Crystal record: Sr6Se2TeS3 (Cm)

This crystal was modelled from Sr3SeTe2 (P-3m1) by replacing 75% of the Te by S in an ordered pattern.

HSE06: hybrid DFT (our DFT code), gave the structure
G0W0@r2SCAN: many-body GW (VASP), at the HSE06 geometry

Computing times, on virtual CPUs of a shared AMD EPYC server
Method | k-points | One run
HSE06 (our DFT code) | 6×6×6 | 2.6 min on 12 CPUs
r2SCAN (our DFT code) | 6×6×6 | 3.8 min on 2 CPUs
r2SCAN+SOC (our DFT code) | 6×6×6 | 5.5 min on 8 CPUs
DD-PBE0 (VASP) | 3×3×3 | not given
G0W0@r2SCAN (VASP) | 3×3×3 | not given
evGW@r2SCAN (VASP) | 2×2×2 | not given
One run is the wall time to compute the 12-atom cell from scratch, at fixed geometry with those k-points, plus any analysis of its bands, orbitals and charges, which differs between methods. One run of DD-PBE0 (VASP) leaves out the run for its permittivity.

The G0W0@r2SCAN k-mesh misses a band edge, which was reached by a step of 0.09 eV along the r2SCAN bands. Spin-orbit coupling is left out of the properties listed below, though the crystal holds Te. The formation energy's elemental references include the S8 molecule.

data_Sr6Se2TeS3
_symmetry_space_group_name_H-M 'Cm'
_symmetry_Int_Tables_number 8
_cell_length_a 22.87
_cell_length_b 4.398
_cell_length_c 7.64
_cell_angle_alpha 90
_cell_angle_beta 109.51
_cell_angle_gamma 90
loop_
_atom_site_label
_atom_site_fract_x
_atom_site_fract_y
_atom_site_fract_z
Se1 0.2548 0 0.2575
Se2 0.7504 0 0.7476
Sr1 0.9973 0 0.0106
Sr2 0.4925 0 0.4785
Sr3 0.1656 0 0.4852
Sr4 0.6708 0 0.0177
Sr5 0.8391 0 0.5126
Sr6 0.3349 0 0.9951
S1 0.4173 0 0.754
S2 0.9143 0 0.2449
S3 0.5815 0 0.248
Te1 0.0816 0 0.7483

Property | Method and value
Band gap (eV) | HSE06 gives 2.78, G0W0@r2SCAN gives 3.36
Formation energy (eV/atom) | HSE06 gives −2.218
Volume per atom (Å³) | HSE06 gives 30.18
Harmonic-mean hole mass (m_e) | HSE06 gives 0.53

In HSE06 the gap is indirect. evGW@r2SCAN tends to overestimate gaps. The self-consistent evGW@r2SCAN in the program VASP gives a band gap of 3.68 eV. PBEsol in our DFT code disagrees on the band gap, giving 1.77 eV.

At 0 K, the machine-learned potential PET-OMAD-S finds no imaginary vibration in a supercell of 24 atoms. Its HSE06 energy of mixing from Sr3SeTe2 and Sr3SeS2 in the P-3m1 structure is +23 meV/atom.